Relaxed structures: Ag2HfWS6

In Ag2HfWS6, every Hf atom was replaced by Ti, Zr or Sn. Each began in the structure of Ag2HfWS6, and the atoms and the lattice relaxed within its symmetry.

Ag2TiWS6 (R3), held on the lattice of Ag2HfWS6, relaxed in PBE (VASP):
{"group": "R3", "cell": {"a": 6.448, "c": 17.125}, "sites": [["Ag", "3a", 0, 0, 0.2986], ["Ag", "3a", 0, 0, 0.7074], ["S", "9b", 0.0033, 0.6268, 0.238], ["S", "9b", 0.0507, 0.3397, 0.0759], ["Ti", "3a", 0, 0, 0.0152], ["W", "3a", 0, 0, 0.5134]]}
